Relaxed structures: Ba2In

Films of Ba2In with (010) faces were cut to different thicknesses. Each has the bulk's composition, and bare surfaces. The in-plane lattice was held at the bulk's, and all atoms relaxed.

The (010) surface of Ba2In (Pnma), 5.8 Å film, relaxed in r2SCAN (VASP):
12
Lattice="10.9843 0 0 0 8.1386 0 0 0 15.9199" pbc="T T F"
Ba 9.111 1.26 5.861
Ba 7.366 5.33 5.861
Ba 4.066 0.587 6.472
Ba 1.426 4.657 6.472
In 0.924 1.297 7.922
In 4.568 5.366 7.922
In 6.416 2.772 7.997
In 10.06 6.842 7.997
Ba 9.558 3.482 9.447
Ba 6.919 7.551 9.447
Ba 3.619 2.809 10.059
Ba 1.873 6.878 10.059

The (010) surface of Ba2In (Pnma), 5.8 Å film, relaxed in PBEsol (GPAW):
12
Lattice="10.7955 0 0 0 7.858 0 0 0 15.9199" pbc="T T F"
Ba 8.904 1.28 5.914
Ba 7.289 5.209 5.914
Ba 4.074 0.643 6.455
Ba 1.324 4.572 6.455
In 0.959 1.203 7.835
In 4.439 5.132 7.835
In 6.357 2.726 8.085
In 9.836 6.655 8.085
Ba 9.472 3.286 9.465
Ba 6.721 7.215 9.465
Ba 3.507 2.649 10.006
Ba 1.891 6.578 10.006

The (010) surface of Ba2In (Pnma), 8.8 Å film, relaxed in r2SCAN (VASP):
18
Lattice="10.9843 0 0 0 8.1386 0 0 0 18.8397" pbc="T T F"
Ba 4.414 1.513 6.227
Ba 1.078 5.582 6.227
Ba 8.735 0.174 6.64
In 0.907 1.742 6.62
Ba 7.741 4.243 6.64
In 4.585 5.812 6.62
In 6.534 2.245 9.42
Ba 10.215 2.785 9.42
Ba 3.291 3.844 9.42
In 9.942 6.314 9.42
Ba 6.261 6.854 9.42
Ba 2.201 7.914 9.42
Ba 8.735 0.174 12.2
In 0.907 1.742 12.22
Ba 7.741 4.243 12.2
In 4.585 5.812 12.22
Ba 4.414 1.513 12.612
Ba 1.078 5.582 12.612

The (010) surface of Ba2In (Pnma), 8.8 Å film, relaxed in PBEsol (GPAW):
18
Lattice="10.7955 0 0 0 7.858 0 0 0 18.8397" pbc="T T F"
Ba 4.382 1.51 6.295
Ba 1.016 5.439 6.295
Ba 8.526 0.174 6.635
Ba 7.667 4.103 6.635
In 0.888 1.627 6.661
In 4.51 5.556 6.661
In 6.396 2.231 9.42
Ba 9.995 2.62 9.42
Ba 3.15 3.715 9.42
In 9.797 6.16 9.42
Ba 6.198 6.549 9.42
Ba 2.248 7.644 9.42
Ba 8.526 0.174 12.204
In 0.888 1.627 12.179
Ba 7.667 4.103 12.204
In 4.51 5.556 12.179
Ba 4.382 1.51 12.545
Ba 1.016 5.439 12.545

The (010) surface of Ba2In (Pnma), 11.7 Å film, relaxed in r2SCAN (VASP):
24
Lattice="10.9843 0 0 0 8.1386 0 0 0 21.7596" pbc="T T F"
Ba 4.328 1.417 6.216
Ba 1.164 5.486 6.216
Ba 8.621 0.075 6.503
Ba 7.855 4.144 6.503
In 0.83 1.491 6.678
In 4.663 5.56 6.678
In 6.483 2.189 9.099
In 9.994 6.259 9.099
Ba 10.148 2.696 9.462
Ba 3.347 3.875 9.478
Ba 6.329 6.765 9.462
Ba 2.145 7.944 9.478
Ba 8.839 0.194 12.282
Ba 4.655 1.373 12.298
Ba 7.637 4.264 12.282
Ba 0.837 5.443 12.298
In 0.99 1.88 12.66
In 4.502 5.949 12.66
In 6.322 2.579 15.081
In 10.155 6.648 15.081
Ba 3.129 3.994 15.256
Ba 2.363 8.064 15.256
Ba 9.82 2.652 15.544
Ba 6.656 6.722 15.544

The (010) surface of Ba2In (Pnma), 11.7 Å film, relaxed in PBEsol (GPAW):
24
Lattice="10.7955 0 0 0 7.858 0 0 0 21.7596" pbc="T T F"
Ba 4.283 1.415 6.276
Ba 1.115 5.344 6.276
Ba 8.419 0.086 6.548
Ba 7.775 4.015 6.548
In 0.803 1.445 6.717
In 4.595 5.374 6.717
In 6.379 2.159 9.134
In 9.815 6.088 9.134
Ba 9.968 2.545 9.51
Ba 3.246 3.767 9.482
Ba 6.225 6.473 9.51
Ba 2.151 7.696 9.482
Ba 4.571 1.384 12.25
Ba 0.827 5.313 12.25
Ba 8.644 0.162 12.278
Ba 7.549 4.091 12.278
In 0.981 1.77 12.626
In 4.417 5.699 12.626
In 6.201 2.484 15.042
In 9.992 6.413 15.042
Ba 3.021 3.843 15.211
Ba 2.377 7.772 15.211
Ba 9.681 2.514 15.484
Ba 6.513 6.443 15.484
